Relaxed structures: Ga2AlN3

In Ga2AlN3 at 8 GPa, every Ga atom was replaced by Y or In. Each began in the structure of Ga2AlN3, and the atoms and the lattice relaxed at 8 GPa within its symmetry.

Ga2AlN3 (P-3m1), at 8 GPa, relaxed in PBE (VASP):
{"group": "P-3m1", "cell": {"a": 2.941, "c": 7.211}, "sites": [["Al", "1a", 0, 0, 0], ["Ga", "2d", "1/3", "2/3", 0.6702], ["N", "1b", 0, 0, 0.5], ["N", "2d", "1/3", "2/3", 0.1572]]}

Ga2AlN3 (P-3m1), at 8 GPa, relaxed in WC (ABINIT):
{"group": "P-3m1", "cell": {"a": 2.918, "c": 7.152}, "sites": [["Al", "1a", 0, 0, 0], ["Ga", "2d", "1/3", "2/3", 0.6699], ["N", "1b", 0, 0, 0.5], ["N", "2d", "1/3", "2/3", 0.1581]]}

Ga2AlN3 (P-3m1), at 8 GPa, relaxed in LDA (CP2K):
{"group": "P-3m1", "cell": {"a": 2.898, "c": 7.106}, "sites": [["Al", "1a", 0, 0, 0], ["Ga", "2d", "1/3", "2/3", 0.6703], ["N", "1b", 0, 0, 0.5], ["N", "2d", "1/3", "2/3", 0.1573]]}

Y2AlN3 (P-3m1), at 8 GPa, relaxed in PBE (VASP):
{"group": "P-3m1", "cell": {"a": 3.266, "c": 7.869}, "sites": [["Al", "1a", 0, 0, 0], ["N", "1b", 0, 0, 0.5], ["N", "2d", "1/3", "2/3", 0.1389], ["Y", "2d", "1/3", "2/3", 0.6823]]}

Y2AlN3 (P-3m1), at 8 GPa, relaxed in WC (ABINIT):
{"group": "P-3m1", "cell": {"a": 3.242, "c": 7.816}, "sites": [["Al", "1a", 0, 0, 0], ["N", "1b", 0, 0, 0.5], ["N", "2d", "1/3", "2/3", 0.1389], ["Y", "2d", "1/3", "2/3", 0.6824]]}

Y2AlN3 (P-3m1), at 8 GPa, relaxed in LDA (CP2K):
{"group": "P-3m1", "cell": {"a": 3.214, "c": 7.748}, "sites": [["Al", "1a", 0, 0, 0], ["N", "1b", 0, 0, 0.5], ["N", "2d", "1/3", "2/3", 0.139], ["Y", "2d", "1/3", "2/3", 0.6825]]}

In2AlN3 (P-3m1), at 8 GPa, relaxed in WC (ABINIT):
{"group": "P-3m1", "cell": {"a": 3.113, "c": 7.718}, "sites": [["Al", "1a", 0, 0, 0], ["In", "2d", "1/3", "2/3", 0.677], ["N", "1b", 0, 0, 0.5], ["N", "2d", "1/3", "2/3", 0.14]]}

In2AlN3 (P-3m1), at 8 GPa, relaxed in LDA (CP2K):
{"group": "P-3m1", "cell": {"a": 3.092, "c": 7.674}, "sites": [["Al", "1a", 0, 0, 0], ["In", "2d", "1/3", "2/3", 0.6772], ["N", "1b", 0, 0, 0.5], ["N", "2d", "1/3", "2/3", 0.1396]]}
